Relaxed structures: LaTaO4

Superlattices of LaTaO4 and LaNbO4 were built with (001) interfaces. Each has n planes of Ta and then n of Nb, and n was varied. Each stands free: its atoms and lattice relaxed, so the two kinds of layer share one in-plane lattice. The two pure crystals are given unstrained, in the same structure.

La2TaNbO8 (Cm), 1 + 1 superlattice, relaxed in r2SCAN (VASP):
{"group": "Cm", "cell": {"a": 14.685, "b": 3.951, "c": 5.659, "beta": 90.15}, "sites": [["La", "2a", 0.1719, 0, 0.5127], ["La", "2a", 0.3298, 0.5, 0.0149], ["Nb", "2a", 0.4149, 0, 0.4656], ["O", "2a", 0.0309, 0.5, 0.619], ["O", "2a", 0.0864, 0, 0.9291], ["O", "2a", 0.1627, 0.5, 0.2338], ["O", "2a", 0.1997, 0.5, 0.7594], ["O", "2a", 0.3002, 0, 0.2561], ["O", "2a", 0.3369, 0, 0.7288], ["O", "2a", 0.4133, 0.5, 0.4273], ["O", "2a", 0.4682, 0, 0.1162], ["Ta", "2a", 0.0852, 0.5, 0.965]]}

La2TaNbO8 (Cm), 1 + 1 superlattice, relaxed in PBEsol (VASP):
{"group": "Cm", "cell": {"a": 14.617, "b": 3.938, "c": 5.611, "beta": 90.18}, "sites": [["La", "2a", 0.171, 0, 0.984], ["La", "2a", 0.3269, 0.5, 0.4857], ["Nb", "2a", 0.0856, 0.5, 0.5352], ["O", "2a", 0.0323, 0.5, 0.8838], ["O", "2a", 0.0876, 0, 0.5731], ["O", "2a", 0.1645, 0.5, 0.2699], ["O", "2a", 0.2003, 0.5, 0.7455], ["O", "2a", 0.2997, 0, 0.2419], ["O", "2a", 0.3359, 0, 0.7645], ["O", "2a", 0.4129, 0.5, 0.0717], ["O", "2a", 0.4689, 0, 0.3816], ["Ta", "2a", 0.4144, 0, 0.0353]]}

La2TaNbO8 (Cm), 2 + 2 superlattice, relaxed in r2SCAN (VASP):
{"group": "Cm", "cell": {"a": 14.683, "b": 3.951, "c": 11.32, "beta": 90.01}, "sites": [["La", "2a", 0.1701, 0, 0.2558], ["La", "2a", 0.1722, 0, 0.7583], ["La", "2a", 0.329, 0.5, 0.5057], ["La", "2a", 0.3293, 0.5, 0.0081], ["Nb", "2a", 0.086, 0.5, 0.4832], ["Nb", "2a", 0.4148, 0, 0.2335], ["O", "2a", 0.031, 0.5, 0.3081], ["O", "2a", 0.0316, 0.5, 0.8094], ["O", "2a", 0.0864, 0, 0.9648], ["O", "2a", 0.0865, 0, 0.4633], ["O", "2a", 0.1624, 0.5, 0.1161], ["O", "2a", 0.1632, 0.5, 0.6154], ["O", "2a", 0.1996, 0.5, 0.8793], ["O", "2a", 0.1998, 0.5, 0.3788], ["O", "2a", 0.2999, 0, 0.1292], ["O", "2a", 0.3006, 0, 0.6284], ["O", "2a", 0.3368, 0, 0.8651], ["O", "2a", 0.3373, 0, 0.366], ["O", "2a", 0.413, 0.5, 0.2145], ["O", "2a", 0.4139, 0.5, 0.7135], ["O", "2a", 0.4678, 0, 0.0584], ["O", "2a", 0.4694, 0, 0.5591], ["Ta", "2a", 0.0845, 0.5, 0.9823], ["Ta", "2a", 0.4149, 0, 0.7318]]}

La2TaNbO8 (Cm), 2 + 2 superlattice, relaxed in PBEsol (VASP):
{"group": "Cm", "cell": {"a": 14.623, "b": 3.938, "c": 11.221, "beta": 90.01}, "sites": [["La", "2a", 0.1714, 0, 0.2567], ["La", "2a", 0.1733, 0, 0.7586], ["La", "2a", 0.328, 0.5, 0.009], ["La", "2a", 0.3281, 0.5, 0.506], ["Nb", "2a", 0.0864, 0.5, 0.4829], ["Nb", "2a", 0.4145, 0, 0.2332], ["O", "2a", 0.0311, 0.5, 0.3083], ["O", "2a", 0.0318, 0.5, 0.8092], ["O", "2a", 0.0871, 0, 0.9646], ["O", "2a", 0.0875, 0, 0.4631], ["O", "2a", 0.1639, 0.5, 0.117], ["O", "2a", 0.1646, 0.5, 0.6162], ["O", "2a", 0.2002, 0.5, 0.8786], ["O", "2a", 0.2002, 0.5, 0.378], ["O", "2a", 0.2994, 0, 0.1285], ["O", "2a", 0.3, 0, 0.6274], ["O", "2a", 0.3354, 0, 0.8658], ["O", "2a", 0.3357, 0, 0.3666], ["O", "2a", 0.4121, 0.5, 0.2145], ["O", "2a", 0.4131, 0.5, 0.7129], ["O", "2a", 0.4675, 0, 0.0587], ["O", "2a", 0.4692, 0, 0.5587], ["Ta", "2a", 0.0849, 0.5, 0.9821], ["Ta", "2a", 0.4146, 0, 0.7314]]}

LaNbO4 (Cmc21), relaxed in r2SCAN (VASP):
{"group": "Cmc2_1", "cell": {"a": 3.945, "b": 14.641, "c": 5.678}, "sites": [["La", "4a", 0, 0.1705, 0.4826], ["Nb", "4a", 0, 0.4149, 0.5323], ["O", "4a", 0, 0.0862, 0.0749], ["O", "4a", 0, 0.2997, 0.7412], ["O", "4a", 0, 0.3377, 0.2689], ["O", "4a", 0, 0.4682, 0.8861]]}
